IrRhGe2 (Pmc21)

IrRhGe2 was built from IrGe (Pnma) by making a 1 + 1 superlattice of Ir and Rh (010) planes.

Method
We optimised the atoms and lattice with plane-wave r2SCAN in our DFT code, keeping the symmetry. We then ran the hybrid HISS (our DFT code) on the result. For comparison we relaxed it with the hybrid HSE06 (our DFT code) and the machine-learned potential PET-MAD-S 1.6.

Computing times, on virtual CPUs of a shared AMD EPYC server
Method | k-points | One run
r2SCAN (our DFT code) | 11×7×6 | 2.7 min on 1 CPU
r2SCAN (VASP) | 11×7×6 | not given
MGGAC (VASP) | 11×7×6 | not given
r2SCAN+SOC (our DFT code) | 11×7×6 | 3 min on 2 CPUs
HISS (our DFT code) | 10×7×6 | 86 s on 8 CPUs
HSE06 (our DFT code) | 10×7×6 | 97 s on 8 CPUs
PET-MAD-S 1.6 | n/a | under 1 s on 1 CPU
PBEsol+DMFT (w2dynamics) | 10×6×6 | not given
One run is the wall time to compute the 8-atom cell from scratch, at fixed geometry with those k-points, plus any analysis of its bands, orbitals and charges, which differs between methods. DMFT's k-points and times are for primitive cells, which can have fewer atoms, and one run covers its bands and all the iterations of its loop.

HSE06 tends to make a metal's bands too wide and its moments too large, so a GGA is often nearer to measurement. HISS tends to make a metal's bands too wide and its moments too large, so a GGA is often nearer to measurement. HISS is a doubly range-separated hybrid on PBE, with exact exchange only at middle range. The density of states is a broadened average over interpolated bands, and can be 20% or more from the value at the Fermi level itself.

Structure
The crystal is orthorhombic (Pmc21). Its primitive cell in fractional coordinates:
a, b, c = 3.446, 5.618, 6.347 Å; α, β, γ = 90°, 90°, 90°
Ge 0.75 0.3075 0.9305
Ge 0.25 0.6932 0.0737
Ge 0.25 0.1932 0.4263
Ge 0.75 0.8075 0.5695
Rh 0.75 0.496 0.2944
Rh 0.75 0.996 0.2056
Ir 0.25 0.5033 0.7071
Ir 0.25 0.0033 0.7929

Properties
Property | r2SCAN | HSE06 | PET-MAD-S 1.6 | HISS
Formation energy (eV/atom) | −0.447 | −0.605 | −0.454 | n/a
Volume per atom (Å³) | 15.36 | 14.93 | 15.50 | n/a
Bulk modulus (GPa) | n/a | n/a | 151 | n/a
Density of states within 0.4 eV of E_F (states/eV per atom) | 0.46 | 0.25 | n/a | 0.36

It has no band gap in r2SCAN. It has none in HISS or HSE06 either. Dynamical mean-field theory (PBEsol+DMFT in w2dynamics; U = 4.5 eV and J = 0.67 eV on Rh d) describes the paramagnet at 600 K. Such results depend on U and J. The paramagnet is a Fermi liquid. It has a mass enhancement of 1.0 and no large unscreened d moment.

Stability
At 0 K, PBEsol in our DFT code finds no imaginary vibration at the zone centre.